Crystal record: Mg2Zn4Se4STe (Cm)

Mg2Zn4Se4STe was built from Mg2Zn4Se5Te (Cm; itself made from ZnSe by substitution) by replacing 20% of the Se by S in an ordered pattern.

Method
Structure relaxed by r2SCAN in the program VASP. Also run on that structure: the hybrid HSE06 (VASP). Relaxed separately: PBEsol (VASP).

Computing times, on virtual CPUs of a shared Intel Xeon server
Method | k-points | One run
r2SCAN (VASP) | 6×4×6 | not given
r2SCAN (GPAW) | 6×4×6 | 13 min on 8 CPUs
PBEsol (VASP) | 6×4×6 | not given
OFR2 (VASP) | 6×4×6 | not given
r2SCANh (VASP) | 3×2×3 | not given
HSE06 (VASP) | 3×2×3 | not given
One run is the wall time to compute the 12-atom cell from scratch, at fixed geometry with those k-points, plus any analysis of its bands, orbitals and charges, which differs between methods.

Spin-orbit coupling is left out of the properties listed below, though the crystal holds Te. The formation energy's elemental references include the S8 molecule.

Structure
Monoclinic, Cm (No. 8), with a = 21.301 Å, b = 4.092 Å, c = 7.082 Å, β = 109.4°
Mg 2a (0.0000, 0, 0.991), 2a (0.1585, 0, 0.843)
Zn 2a (0.5020, 0, 0.504), 2a (0.6643, 0, 0.317), 2a (0.8351, 0, 0.174), 2a (0.3389, 0, 0.671)
S 2a (0.0365, 0, 0.694)
Se 2a (0.5423, 0, 0.213), 2a (0.7108, 0, 0.047), 2a (0.8736, 0, 0.878), 2a (0.3783, 0, 0.378)
Te 2a (0.2098, 0, 0.539)

Properties
Property | r2SCAN | HSE06 | PBEsol
Band gap (eV) | 1.48 | 1.99 | 0.88
Formation energy (eV/atom) | −0.991 | n/a | −0.792
Volume per atom (Å³) | 24.26 | n/a | 23.97
Harmonic-mean electron mass (m_e) | 0.166 | n/a | 0.127
Harmonic-mean hole mass (m_e) | 0.38 | n/a | 0.32

In r2SCAN the gap is direct; the conduction edge is mainly Zn s and Se s.

Stability
At 0 K, the machine-learned potential MACE-MPA-0 finds no imaginary vibration in a supercell of 24 atoms.